Computed properties of Mg6S3Te2Se (P31m)

Mg6S3Te2Se was modelled from Cd2SSe (P3m1; itself made from CdSe by substitution) by replacing 66.7% of the Se by Te in an ordered pattern, then replacing Cd by Mg.

How was it computed?
Our DFT code relaxed the cell in PBE, with our DFT code's soft PAW datasets, plane waves to 420 eV, Gaussian smearing of 0.02 eV. That geometry also served for the hybrid HSEsol (VASP). A copy was also relaxed with the machine-learned potential PET-OMAD-S.

Computing times, on virtual CPUs of a shared Intel Xeon (Granite Rapids) server
Method | k-points | One run
PBE (our DFT code) | 4×4×4 | 80 s on 1 CPU
HSEsol (VASP) | 2×2×2 | not given
PET-OMAD-S | n/a | under 1 s on 1 CPU
One run is the wall time to compute the 12-atom cell from scratch, at fixed geometry with those k-points, plus any analysis of its bands, orbitals and charges, which differs between methods.

Spin-orbit coupling is left out of the properties listed below, though the crystal holds Te. The formation energy's elemental references include the S8 molecule.

Where are the atoms?
The crystal is trigonal (P31m). Its primitive cell in POSCAR format:
Mg6S3Te2Se
1.0
6.3962 3.6928 0
0 -7.3857 0
0 0 -6.8957
S Te Se Mg
3 2 1 6
Direct
0.3333 0.994 0.6187
0.6606 0.6667 0.6187
0.006 0.3394 0.6187
0 0 0.128
0.6667 0.3333 0.128
0.3333 0.6667 0.1262
0 0 0.5371
0.3333 0.6667 0.5059
0.6667 0.3333 0.5371
0.3333 0.9813 0.9755
0.648 0.6667 0.9755
0.0187 0.352 0.9755

What does the calculation predict?
Band gap (eV): PBE gives 1.95, HSEsol gives 2.71
Formation energy (eV/atom): PBE gives −1.180, PET-OMAD-S gives −1.153
Volume per atom (Å³): PBE gives 27.15, PET-OMAD-S gives 26.35
Mean static permittivity: PBE gives 7.8
Bulk modulus (GPa): PBE gives 44, PET-OMAD-S gives 44
Harmonic-mean electron mass (m_e): PBE gives 0.238

In PBE the gap is direct; the valence edge is mainly Te p and Se p.

What is known of its stability?
At 0 K, PBE finds no imaginary vibration at the zone centre.